Relaxed structures: Ca2Cu4AlGe3

In Ca2Cu4AlGe3, one Cu atom in 12 (site 3 of 3) was replaced by Mn, Ag or Au. All runs used one cell of 30 atoms, in which the atoms and the lattice relaxed.

Ca2Cu4AlGe3 (C222), relaxed in r2SCAN:
{"group": "C222", "cell": {"a": 5.711, "b": 5.714, "c": 10.47}, "sites": [["Al", "2c", 0, 0.5, 0.5], ["Ca", "4k", 0.25, 0.25, 0.2427], ["Cu", "2a", 0, 0, 0], ["Cu", "2b", 0, 0.5, 0], ["Cu", "4k", 0.25, 0.25, 0.6381], ["Ge", "2d", 0, 0, 0.5], ["Ge", "4k", 0.25, 0.25, 0.8683]]}

Ca2Cu4AlGe3 (C222), relaxed in PBEsol:
{"group": "C222", "cell": {"a": 5.677, "b": 5.679, "c": 10.411}, "sites": [["Al", "2c", 0, 0.5, 0.5], ["Ca", "4k", 0.25, 0.25, 0.2424], ["Cu", "2a", 0, 0, 0], ["Cu", "2b", 0, 0.5, 0], ["Cu", "4k", 0.25, 0.25, 0.6387], ["Ge", "2d", 0, 0, 0.5], ["Ge", "4k", 0.25, 0.25, 0.8682]]}

Ca2Cu4AlGe3 (started in C222), relaxed in HSE06:
{"group": "P-4m2", "cell": {"a": 4.059, "c": 10.6}, "sites": [["Al", "1c", 0.5, 0.5, 0.5], ["Ca", "2g", 0, 0.5, 0.7584], ["Cu", "1a", 0, 0, 0], ["Cu", "1b", 0.5, 0.5, 0], ["Cu", "2g", 0, 0.5, 0.3609], ["Ge", "1d", 0, 0, 0.5], ["Ge", "2g", 0, 0.5, 0.1317]]}

Mn substituting for Cu (site 3 of 3) in Ca2Cu4AlGe3 (C222), 1 in 12, spin-polarized, relaxed in r2SCAN:
30
Lattice="4.0692 4.0609 0 -4.0749 8.1274 0 0 0 10.4706" pbc="T T T"
Cu -0.002 0.011 0.017
Cu 2.027 2.035 0.006
Cu 0 4.051 0.017
Cu -2.038 6.095 0.018
Cu 2.04 6.089 0.006
Cu -0.004 8.126 0.018
Ge 2.034 4.062 1.38
Ge -2.036 8.132 1.381
Ge 2.029 8.119 1.381
Ca -0.011 6.085 2.512
Ca 0.004 10.166 2.512
Ca -0.001 2.031 2.558
Cu 2.034 4.062 3.782
Cu -2.021 8.111 3.784
Cu 2.013 8.14 3.784
Ge -0.016 4.121 5.204
Al -2.038 6.095 5.229
Al 1.907 6.104 5.192
Ge -0.004 8.126 5.224
Al -1.915 10.147 5.192
Ge 0.008 12.131 5.204
Mn -0.001 2.031 6.594
Cu -0.043 6.109 6.72
Cu 0.035 10.142 6.72
Ca 2.034 4.062 7.945
Ca -2.019 8.118 7.958
Ca 2.011 8.133 7.958
Ge -0.001 2.031 9.089
Ge -0.012 6.094 9.13
Ge 0.005 10.157 9.13

Mn substituting for Cu (site 3 of 3) in Ca2Cu4AlGe3 (C222), 1 in 12, spin-polarized, relaxed in PBEsol:
30
Lattice="4.0553 4.0558 0 -4.0806 8.137 0 0 0 10.2444" pbc="T T T"
Cu -0.022 0.072 -0.001
Cu 0.013 3.992 -0.001
Cu -2.045 6.101 0.025
Cu -0.017 8.129 0.022
Ge -2.027 4.044 1.328
Ge -2.062 8.157 1.328
Ge 2.023 4.06 1.37
Ca -0.02 6.086 2.442
Ca -0.014 10.171 2.442
Ca -0.004 2.032 2.546
Cu -2.025 8.107 3.701
Cu 1.991 8.15 3.701
Cu 2.023 4.06 3.754
Ge -0.041 4.129 5.139
Al -2.045 6.101 5.119
Al 1.892 6.126 5.114
Ge -4.048 8.072 5.139
Ge -0.017 8.129 5.121
Al -1.926 10.131 5.114
Mn -0.004 2.032 6.343
Cu -0.073 6.136 6.596
Cu 0.04 10.121 6.596
Ca 2.023 4.06 7.722
Ca -2.034 8.124 7.796
Ca 2 8.133 7.796
Ge -0.004 2.032 8.749
Ge -0.001 6.078 8.973
Ge -0.033 10.179 8.973
Cu 1.957 2.053 10.236
Cu 2.09 6.067 10.236

Mn substituting for Cu (site 3 of 3) in Ca2Cu4AlGe3 (C222), 1 in 12, spin-polarized, relaxed in HSE06:
30
Lattice="4.0891 4.0734 0 -4.0903 8.148 0 0 0 10.6644" pbc="T T T"
Cu -0.004 4.079 0.027
Cu -2.045 6.111 0.016
Cu 2.033 6.112 0.009
Cu -4.087 8.143 0.027
Cu -0.001 8.148 0.018
Cu -2.035 10.183 0.009
Ge 2.044 4.074 1.396
Ge -2.037 8.149 1.407
Ge 2.036 8.146 1.407
Ca -0.008 6.1 2.547
Ca 0.007 10.195 2.547
Ca 0 2.037 2.574
Cu 2.044 4.074 3.818
Cu -2.025 8.135 3.836
Cu 2.024 8.16 3.836
Ge -0.013 4.133 5.268
Al -2.045 6.111 5.327
Al 1.911 6.115 5.274
Ge -0.001 8.148 5.318
Al -1.913 10.181 5.274
Ge 0.011 12.162 5.268
Mn 0 2.037 6.771
Cu -0.026 6.109 6.855
Cu 0.025 10.187 6.855
Ca 2.044 4.074 8.14
Ca -2.016 8.135 8.125
Ca 2.014 8.16 8.125
Ge 0 2.037 9.309
Ge -0.016 6.114 9.293
Ge 0.014 10.181 9.293

Ag substituting for Cu (site 3 of 3) in Ca2Cu4AlGe3 (C222), 1 in 12, relaxed in r2SCAN:
30
Lattice="4.0517 4.057 0 -4.0566 8.1189 0 0 0 10.5614" pbc="T T T"
Cu -0.018 4.113 0.031
Cu -2.029 6.089 0.001
Cu 1.97 6.102 0.028
Cu -1.976 10.132 0.028
Cu 0.011 12.121 0.031
Ge 2.025 4.058 1.38
Ge -2.022 8.112 1.4
Ge 2.015 8.122 1.4
Ca -0.001 2.029 2.548
Ca -0.01 6.095 2.541
Ca 0.004 10.139 2.541
Cu 2.025 4.058 3.791
Cu -2.016 8.107 3.81
Cu 2.009 8.128 3.81
Ge -0.006 4.148 5.19
Al 1.949 6.09 5.22
Al -1.956 10.144 5.22
Ge -0.001 12.087 5.19
Al -2.029 6.089 5.278
Ge -0.003 8.117 5.279
Cu -0.009 6.093 6.748
Cu 0.003 10.141 6.748
Ag -0.001 2.029 6.766
Ca -2.019 8.107 8.022
Ca 2.013 8.127 8.022
Ca 2.025 4.058 8.061
Ge -0.013 6.096 9.16
Ge 0.006 10.138 9.16
Ge -0.001 2.029 9.334
Cu -0.003 8.117 10.558

Ag substituting for Cu (site 3 of 3) in Ca2Cu4AlGe3 (C222), 1 in 12, relaxed in PBEsol:
30
Lattice="4.0263 4.0309 0 -4.0318 8.0673 0 0 0 10.5021" pbc="T T T"
Cu -0.02 4.091 0.03
Cu -2.017 6.05 0
Cu 1.953 6.065 0.028
Cu -1.96 10.066 0.028
Cu 0.012 12.04 0.03
Ge 2.012 4.032 1.37
Ge -2.008 8.058 1.393
Ge 2 8.073 1.393
Ca -0.001 2.016 2.527
Ca -0.009 6.056 2.528
Ca 0.002 10.075 2.528
Cu 2.012 4.032 3.76
Cu -2.002 8.053 3.782
Cu 1.995 8.078 3.782
Ge -0.005 4.111 5.163
Al 1.951 6.051 5.19
Al -1.958 10.08 5.19
Ge -0.002 12.02 5.163
Al -2.017 6.05 5.25
Ge -0.004 8.066 5.251
Ag -0.001 2.016 6.744
Cu -0.006 6.051 6.713
Cu -0.002 10.08 6.713
Ca 2.012 4.032 8.023
Ca -2.007 8.056 7.979
Ca 2 8.075 7.979
Ge -0.014 6.059 9.105
Ge 0.007 10.072 9.105
Ge -0.001 2.016 9.284
Cu -0.004 8.066 10.498

Ag substituting for Cu (site 3 of 3) in Ca2Cu4AlGe3 (C222), 1 in 12, relaxed in HSE06:
30
Lattice="4.0724 4.0763 0 -4.0754 8.1556 0 0 0 10.6888" pbc="T T T"
Cu -0.015 4.124 0.029
Cu -2.038 6.116 0.004
Cu 1.989 6.128 0.025
Cu -0.002 8.155 -0.001
Cu -1.993 10.182 0.025
Cu 0.011 12.186 0.029
Ge 2.036 4.077 1.394
Ge -2.033 8.153 1.415
Ge 2.029 8.157 1.415
Ca 0 2.039 2.571
Ca -0.009 6.122 2.559
Ca 0.005 10.187 2.559
Cu 2.036 4.077 3.825
Cu -2.023 8.144 3.845
Cu 2.019 8.166 3.845
Ge -0.005 4.168 5.256
Al -2.038 6.116 5.342
Al 1.954 6.117 5.286
Ge -0.002 8.155 5.346
Al -1.958 10.192 5.286
Ge 0.001 12.142 5.256
Ag 0 2.039 6.842
Cu -0.013 6.121 6.848
Cu 0.009 10.189 6.848
Ca -2.026 8.145 8.134
Ca 2.022 8.164 8.134
Ca 2.036 4.077 8.17
Ge -0.012 6.122 9.277
Ge 0.008 10.187 9.277
Ge 0 2.039 9.424

Au substituting for Cu (site 3 of 3) in Ca2Cu4AlGe3 (C222), 1 in 12, relaxed in r2SCAN:
30
Lattice="4.0516 4.0609 0 -4.0547 8.1249 0 0 0 10.5421" pbc="T T T"
Cu -0.015 4.114 0.027
Cu -2.028 6.093 0.002
Cu 1.975 6.105 0.024
Cu -1.979 10.143 0.024
Cu 0.011 12.134 0.027
Ge 2.025 4.061 1.378
Ge -2.023 8.12 1.395
Ge 2.019 8.128 1.395
Ca -0.006 6.103 2.533
Ca 0.002 10.145 2.533
Ca -0.001 2.031 2.554
Cu 2.025 4.061 3.793
Cu -2.015 8.117 3.809
Cu 2.011 8.131 3.809
Ge -0.002 4.165 5.178
Al 1.965 6.096 5.23
Al -1.969 10.152 5.23
Ge -0.002 12.082 5.178
Al -2.028 6.093 5.267
Ge -0.002 8.124 5.273
Au -0.001 2.031 6.742
Cu -0.02 6.106 6.736
Cu 0.016 10.142 6.736
Ca -2.03 4.067 8.005
Ca 2.025 4.061 8.032
Ca -2.026 8.12 8.005
Ge -0.013 6.102 9.146
Ge 0.009 10.146 9.146
Ge -0.001 2.031 9.301
Cu -0.002 8.124 10.538

Au substituting for Cu (site 3 of 3) in Ca2Cu4AlGe3 (C222), 1 in 12, relaxed in PBEsol:
30
Lattice="4.0269 4.0351 0 -4.032 8.0753 0 0 0 10.4841" pbc="T T T"
Cu -0.016 4.093 0.027
Cu -2.017 6.056 0
Cu 1.957 6.068 0.025
Cu -1.964 10.079 0.025
Cu 0.009 12.054 0.027
Ge 2.013 4.036 1.371
Ge -2.01 8.068 1.388
Ge 2.004 8.079 1.388
Ca -0.001 2.018 2.533
Ca -0.006 6.064 2.52
Ca 0 10.083 2.52
Cu 2.013 4.036 3.763
Cu -2.002 8.066 3.779
Cu 1.995 8.082 3.779
Ge -0.004 4.13 5.151
Al -2.017 6.056 5.238
Al 1.959 6.059 5.198
Ge -0.003 8.074 5.244
Al -1.966 10.089 5.198
Ge -0.003 12.017 5.151
Au -0.001 2.018 6.721
Cu -0.018 6.065 6.702
Cu 0.011 10.082 6.702
Ca 2.013 4.036 7.996
Ca -2.014 8.07 7.964
Ca 2.008 8.077 7.964
Ge -0.016 6.066 9.091
Ge 0.009 10.082 9.091
Ge -0.001 2.018 9.258
Cu -0.003 8.074 10.479

Au substituting for Cu (site 3 of 3) in Ca2Cu4AlGe3 (C222), 1 in 12, relaxed in HSE06:
30
Lattice="4.0718 4.0793 0 -4.0715 8.1583 0 0 0 10.6632" pbc="T T T"
Cu -0.013 4.117 0.021
Cu -2.036 6.119 0.006
Cu 2.001 6.13 0.018
Cu -2 10.187 0.018
Cu 0.013 12.2 0.021
Ge 2.036 4.079 1.391
Ge -2.034 8.159 1.411
Ge 2.034 8.158 1.411
Ca -0.002 6.125 2.549
Ca 0.003 10.191 2.549
Ca 0 2.04 2.58
Cu 2.036 4.079 3.824
Cu -2.02 8.152 3.843
Cu 2.02 8.165 3.843
Ge 0 4.183 5.246
Ge 0.001 12.133 5.246
Al -2.036 6.119 5.329
Al 1.968 6.12 5.298
Ge 0 8.158 5.338
Al -1.968 10.197 5.298
Au 0 2.04 6.804
Cu -0.026 6.132 6.836
Cu 0.027 10.184 6.836
Ca 2.036 4.079 8.131
Ca -2.031 8.156 8.11
Ca 2.031 8.161 8.11
Ge -0.011 6.125 9.26
Ge 0.011 10.192 9.26
Ge 0 2.04 9.369
Cu 0 8.158 10.661
